MgPb2SnSe2S2 (P2/m)

MgPb2SnSe2S2 was built from MgPb2SnTe4 (P2/m) by replacing Te by S, then replacing 50% of the S by Se in an ordered pattern.

How was it computed?
Our DFT code relaxed the cell in r2SCAN, with our DFT code's soft PAW datasets, plane waves to 500 eV, Gaussian smearing of 0.02 eV. A copy was also relaxed with the hybrid HSE06 (our DFT code) and PBEsol (our DFT code).

Computing times, on virtual CPUs of a shared AMD EPYC server
Method | k-points | One run
r2SCAN (our DFT code) | 4×7×4 | 64 s on 1 CPU
r2SCAN (VASP) | 4×7×4 | not given
PBEsol (our DFT code) | 4×7×4 | 45 s on 1 CPU
SCAN (VASP) | 4×7×4 | not given
LC-ωPBE (our DFT code) | 2×4×2 | 77 s on 1 CPU
HSE06 (our DFT code) | 2×4×2 | 56 s on 1 CPU
One run is the wall time to compute the 8-atom cell from scratch, at fixed geometry with those k-points, plus any analysis of its bands, orbitals and charges, which differs between methods. Semilocal runs correct the energies, forces and stresses of LC-ωPBE (our DFT code) and HSE06 (our DFT code) for a coarse k-mesh, and a single run's time leaves them out.

A machine-learned potential finds that this structure, once disturbed, distorts and gains at least 11 meV per atom. Spin-orbit coupling is left out of the properties listed below, though the crystal holds Pb. The formation energy's elemental references include the S8 molecule. The HSE06 k-mesh is coarse, which can put its gap about 0.1 eV off.

Where are the atoms?
The crystal is monoclinic (P2/m). Its primitive cell in extended XYZ format, in Å:
8
Lattice="7.1536 0 0.0327 0 4.156 0 -2.3366 0 6.8221" pbc="T T T"
Mg -1.168 2.078 3.411
Sn 2.409 0 3.427
S -0.042 0 4.952
S 4.859 0 1.902
Se 1.099 2.078 1.848
Se 3.718 2.078 5.007
Pb 0 0 0
Pb 3.577 2.078 0.016

What is known of its stability?
At 0 K, r2SCAN finds it unstable, with imaginary vibration at the zone centre (down to 62i cm⁻¹).

What does the calculation predict?
Property | r2SCAN | HSE06 | PBEsol
Band gap (eV) | 0.00 | 0.18 | 0.00
Formation energy (eV/atom) | −0.771 | −0.692 | −0.675
Volume per atom (Å³) | 25.39 | 25.36 | 24.61
Bulk modulus (GPa) | n/a | n/a | 59

It has no band gap in r2SCAN. LC-ωPBE typically makes a semiconductor's gap 4.5 eV too wide. The hybrid LC-ωPBE in our DFT code disagrees on the band gap, giving 3.78 eV. BLYP in the program VASP disagrees on the volume per atom, giving 27.52 Å³.